Relaxed structures: TaNbC2

Films of TaNbC2 with (100) faces were cut to different thicknesses. Each has the bulk's composition, and bare surfaces. Indices refer to the conventional cell of the ordered crystal (C2/m). On the cubic axes of the simpler crystal in which Nb and Ta aren't told apart, (100) is of the type {110}. The in-plane lattice was held at the bulk's, and all atoms relaxed.

TaNbC2 (C2/m), relaxed in PBEsol (Quantum ESPRESSO):
{"group": "C2/m", "cell": {"a": 9.942, "b": 4.434, "c": 6.293, "beta": 108.41}, "sites": [["C", "2b", 0, 0.5, 0], ["C", "2d", 0, 0.5, 0.5], ["C", "4i", 0.1662, 0, 0.3294], ["C", "4i", 0.167, 0, 0.8369], ["Nb", "2c", 0, 0, 0.5], ["Nb", "4i", 0.1694, 0.5, 0.3369], ["Ta", "2a", 0, 0, 0], ["Ta", "4i", 0.1644, 0.5, 0.8303]]}

The (100) surface of TaNbC2 (C2/m), 6.3 Å film, relaxed in PBEsol (Quantum ESPRESSO):
16
Lattice="4.4344 0 0 0 6.2925 0 0 0 17.7166" pbc="T T F"
C 0 1.584 6.516
C 0 4.717 6.495
Nb 2.217 1.569 6.676
Ta 2.217 4.733 6.682
Nb 0 0.011 8.015
Ta 0 3.147 7.986
C 2.217 3.169 8.036
C 2.217 6.278 8.049
C 0 1.597 9.668
Nb 2.217 1.572 9.701
C 0 4.706 9.681
Ta 2.217 4.728 9.73
Nb 0 0.014 11.04
Ta 0 3.143 11.034
C 2.217 3.159 11.222
C 2.217 6.291 11.201

The (100) surface of TaNbC2 (C2/m), 11.0 Å film, relaxed in PBEsol (Quantum ESPRESSO):
28
Lattice="4.4344 0 0 0 6.2925 0 0 0 22.4333" pbc="T T F"
C 0 1.588 6.502
C 0 4.715 6.478
Nb 2.217 1.573 6.679
Ta 2.217 4.727 6.685
Nb 0 0.012 8.017
Ta 0 3.146 8.006
C 2.217 3.17 8.053
C 2.217 6.28 8.054
C 0 1.595 9.647
Nb 2.217 1.57 9.603
Ta 2.217 4.735 9.647
C 0 4.71 9.658
Nb 0 0.007 11.217
C 2.217 0.007 11.217
Ta 0 3.153 11.217
C 2.217 3.153 11.217
C 0 1.596 12.776
Ta 2.217 1.571 12.786
C 0 4.71 12.786
Nb 2.217 4.735 12.83
Nb 0 0.001 14.416
C 2.217 0.026 14.379
C 2.217 3.136 14.38
Ta 0 3.159 14.427
Ta 2.217 1.578 15.748
Nb 2.217 4.733 15.754
C 0 4.718 15.931
C 0 1.59 15.956

The (100) surface of TaNbC2 (C2/m), 15.7 Å film, relaxed in PBEsol (Quantum ESPRESSO):
40
Lattice="4.4344 0 0 0 6.2925 0 0 0 27.1499" pbc="T T F"
C 0 1.589 6.507
C 0 4.717 6.486
Nb 2.217 1.577 6.682
Ta 2.217 4.728 6.688
Nb 0 0.014 7.995
Ta 0 3.149 7.992
C 2.217 6.28 8.05
C 2.217 3.172 8.053
C 0 1.596 9.648
Nb 2.217 1.572 9.607
C 0 4.71 9.661
Ta 2.217 4.735 9.656
Nb 0 0.002 11.249
C 2.217 0.009 11.207
Ta 0 3.153 11.241
C 2.217 3.152 11.207
C 0 1.601 12.782
Ta 2.217 1.57 12.798
C 0 4.705 12.78
Nb 2.217 4.737 12.838
Nb 0 6.292 14.312
C 2.217 0.03 14.37
C 2.217 3.135 14.368
Ta 0 3.166 14.351
C 0 1.584 15.943
Ta 2.217 1.582 15.909
C 0 4.727 15.943
Nb 2.217 4.733 15.901
Ta 0 0.001 17.494
C 2.217 0.026 17.489
C 2.217 3.14 17.502
Nb 0 3.164 17.543
C 0 1.563 19.097
C 0 4.749 19.1
Ta 2.217 1.586 19.158
Nb 2.217 4.721 19.155
Ta 0 0.008 20.462
Nb 0 3.159 20.467
C 2.217 3.147 20.643
C 2.217 0.019 20.664
